Relaxed structures: La3Ir4P4

One point defect at a time was put into La3Ir4P4: La vacancy (14-fold site); La interstitial; N interstitial. The perfect cell has 33 atoms. Its lattice was held, and the atoms relaxed.

La3Ir4P4 (Immm), relaxed in r2SCAN:
{"group": "Immm", "cell": {"a": 4.106, "b": 4.114, "c": 24.382}, "sites": [["Ir", "4i", 0, 0, 0.247], ["Ir", "4j", 0, 0.5, 0.4025], ["La", "2a", 0, 0, 0], ["La", "4j", 0, 0.5, 0.145], ["P", "4i", 0, 0, 0.4498], ["P", "4j", 0, 0.5, 0.3058]]}

La3Ir4P4 (Immm), relaxed in PBEsol:
{"group": "Immm", "cell": {"a": 4.056, "b": 4.083, "c": 24.192}, "sites": [["Ir", "4i", 0, 0, 0.2474], ["Ir", "4j", 0, 0.5, 0.403], ["La", "2a", 0, 0, 0], ["La", "4j", 0, 0.5, 0.1446], ["P", "4i", 0, 0, 0.4506], ["P", "4j", 0, 0.5, 0.3061]]}

A neutral La vacancy (14-fold site) in La3Ir4P4 (Immm), 33-atom cell, relaxed in r2SCAN:
32
Lattice="4.1059 4.1138 0 8.2117 -4.1138 0 -2.0529 -2.0569 -12.1912" pbc="T T T"
P 4.053 -4.117 -10.971
P 0.052 0.003 -10.971
P 4.106 0 -10.958
Ir -0.011 -2.059 -9.764
Ir 4.117 -2.055 -9.764
Ir 8.212 -2.057 -9.771
La 6.159 -4.114 -8.683
La 2.072 -0.018 -8.652
La 6.14 0.018 -8.652
P 4.12 -2.075 -7.39
P 8.212 -2.057 -7.424
P 4.091 2.075 -7.39
Ir 2.053 -2.057 -6.142
Ir 6.169 -2.062 -6.148
Ir 10.254 -2.052 -6.148
Ir 8.211 -4.094 -6.006
Ir 4.106 0 -6.013
Ir 8.212 -0.02 -6.006
P 6.159 -4.114 -4.73
P 2.042 0.031 -4.715
P 6.17 -0.031 -4.715
La 4.126 -2.085 -3.511
La 4.086 2.085 -3.511
Ir 2.061 -0.018 -2.387
Ir 6.151 0.018 -2.387
Ir 10.265 0 -2.409
P 6.342 -2.054 -1.393
P 10.081 -2.06 -1.393
P 6.159 2.057 -1.22
La 8.195 -4.078 -0.044
La 4.106 0 -0.033
La 8.229 -0.036 -0.044

A neutral La vacancy (14-fold site) in La3Ir4P4 (Immm), 33-atom cell, relaxed in PBEsol:
32
Lattice="4.0565 4.0834 0 8.113 -4.0834 0 -2.0282 -2.0417 -12.0958" pbc="T T T"
P 4.021 -4.085 -10.925
P 0.036 0.002 -10.925
P 4.056 0 -10.898
Ir -0.013 -2.037 -9.715
Ir 4.069 -2.047 -9.715
Ir 8.113 -2.042 -9.724
La 6.085 -4.083 -8.624
La 2.043 -0.019 -8.596
La 6.07 0.019 -8.596
P 8.113 -2.042 -7.384
P 4.068 -2.056 -7.349
P 4.045 2.056 -7.349
Ir 2.028 -2.042 -6.086
Ir 6.096 -2.047 -6.099
Ir 10.13 -2.037 -6.099
Ir 8.111 -4.066 -5.971
Ir 4.056 0 -5.975
Ir 8.115 -0.017 -5.971
P 6.085 -4.083 -4.678
P 2.015 0.026 -4.672
P 6.098 -0.026 -4.672
La 4.072 -2.059 -3.481
La 4.041 2.059 -3.481
Ir 10.141 0 -2.365
Ir 2.019 -0.012 -2.349
Ir 6.094 0.012 -2.349
P 6.175 -2.043 -1.286
P 10.051 -2.04 -1.286
P 6.085 2.042 -1.197
La 8.1 -4.067 -0.044
La 4.056 0 -0.034
La 8.126 -0.017 -0.044

A neutral La interstitial in La3Ir4P4 (Immm), 33-atom cell, relaxed in r2SCAN:
{"group": "P-1", "cell": {"a": 5.812, "b": 9.185, "c": 12.533, "alpha": 85.82, "beta": 76.59, "gamma": 71.66}, "sites": [["Ir", "2i", 0.0853, 0.8319, 0.5017], ["Ir", "2i", 0.0881, 0.0172, 0.7938], ["Ir", "2i", 0.2516, 0.5006, 0.4976], ["Ir", "2i", 0.2723, 0.3334, 0.2029], ["Ir", "2i", 0.4125, 0.1684, 0.5047], ["Ir", "2i", 0.4248, 0.3461, 0.8007], ["La", "2i", 0.0189, 0.6681, 0.2973], ["La", "2i", 0.2195, 0.1441, 0.0112], ["La", "2i", 0.2756, 0.6144, 0.0083], ["La", "2i", 0.3087, 0.6789, 0.6992], ["La", "2i", 0.3543, 0.0026, 0.3046], ["P", "2i", 0.0541, 0.5259, 0.8661], ["P", "2i", 0.1405, 0.3332, 0.392], ["P", "2i", 0.1887, 0.0037, 0.607], ["P", "2i", 0.3069, 0.8517, 0.128], ["P", "2i", 0.3778, 0.859, 0.8774], ["P", "2i", 0.4758, 0.6636, 0.3882]]}

A neutral La interstitial in La3Ir4P4 (Immm), 33-atom cell, relaxed in PBEsol:
{"group": "P-1", "cell": {"a": 5.756, "b": 9.083, "c": 12.433, "alpha": 85.88, "beta": 76.62, "gamma": 71.91}, "sites": [["Ir", "2i", 0.0221, 0.1644, 0.1999], ["Ir", "2i", 0.0862, 0.3319, 0.4989], ["Ir", "2i", 0.2496, 0.0006, 0.502], ["Ir", "2i", 0.2712, 0.1526, 0.8047], ["Ir", "2i", 0.3839, 0.5201, 0.2031], ["Ir", "2i", 0.4181, 0.6685, 0.4952], ["La", "2i", 0.1587, 0.5042, 0.6962], ["La", "2i", 0.188, 0.8318, 0.2964], ["La", "2i", 0.2108, 0.8855, 0.0146], ["La", "2i", 0.2766, 0.3515, 0.0121], ["La", "2i", 0.4936, 0.8199, 0.6995], ["P", "2i", 0.0321, 0.8341, 0.6092], ["P", "2i", 0.0614, 0.6429, 0.1249], ["P", "2i", 0.2439, 0.6413, 0.8817], ["P", "2i", 0.2963, 0.5038, 0.3918], ["P", "2i", 0.3602, 0.1635, 0.6136], ["P", "2i", 0.4246, 0.0315, 0.1311]]}

A neutral N interstitial in La3Ir4P4 (Immm), 33-atom cell, relaxed in r2SCAN:
34
Lattice="4.1059 4.1138 0 8.2117 -4.1138 0 -2.0529 -2.0569 -12.1912" pbc="T T T"
P 8.231 -4.086 -10.972
P 4.09 -0.02 -10.98
P 4.249 -4.116 -10.781
Ir 0.028 -2.059 -9.847
Ir 8.201 -2.082 -9.747
Ir 4.101 -2.029 -9.749
La 2.073 0.006 -8.701
La 6.164 0 -8.664
La 6.218 -4.124 -8.65
P 4.136 2.054 -7.507
P 4.115 -2.052 -7.448
P 8.239 -2.059 -7.444
Ir 2.056 -2.055 -6.2
Ir 6.178 -2.056 -6.176
Ir 2.088 2.052 -6.196
Ir 0.035 -0.005 -6.066
Ir 4.108 0.002 -6.062
Ir 8.231 0.001 -6.086
P 6.186 -4.116 -4.818
P 2.083 -0.003 -4.755
P 6.168 0.005 -4.814
La 4.111 -2.057 -3.598
La 8.271 -2.067 -3.612
La 4.126 2.063 -3.561
Ir 6.154 0.028 -2.513
Ir 10.254 -0.026 -2.515
Ir 2.081 -0.003 -2.415
P 6.302 -2.059 -1.481
P 10.284 -2.03 -1.29
P 6.143 2.037 -1.282
La 8.214 -4.085 -0.035
N 5.383 -2.065 -0.035
La 4.135 0.025 -0.035
La 8.224 -0.043 -0.035

A neutral N interstitial in La3Ir4P4 (Immm), 33-atom cell, relaxed in PBEsol:
34
Lattice="4.0565 4.0834 0 8.113 -4.0834 0 -2.0282 -2.0417 -12.0958" pbc="T T T"
P 8.12 -4.063 -10.916
P 4.026 -0.013 -10.924
P 4.213 -4.087 -10.71
Ir 0.035 -2.045 -9.791
Ir 8.105 -2.071 -9.694
Ir 4.061 -2.009 -9.698
La 6.144 -4.097 -8.583
La 2.047 0.008 -8.642
La 6.092 0.002 -8.606
P 4.089 2.038 -7.458
P 4.068 -2.035 -7.401
P 8.14 -2.044 -7.395
Ir 2.034 -2.039 -6.142
Ir 6.105 -2.039 -6.12
Ir 2.066 2.035 -6.139
Ir 0.038 -0.006 -6.027
Ir 4.062 0.002 -6.024
Ir 8.133 0.002 -6.046
P 6.112 -4.086 -4.771
P 6.097 0.007 -4.765
P 2.061 -0.004 -4.708
La 8.172 -2.055 -3.583
La 4.063 -2.04 -3.56
La 4.075 2.05 -3.524
Ir 6.09 0.033 -2.468
Ir 10.134 -0.03 -2.472
Ir 2.063 -0.004 -2.375
P 6.241 -2.046 -1.456
P 10.149 -2.021 -1.25
P 6.054 2.029 -1.242
La 8.11 -4.057 -0.035
N 5.285 -2.048 -0.035
La 8.119 -0.052 -0.035
La 4.081 0.035 -0.035
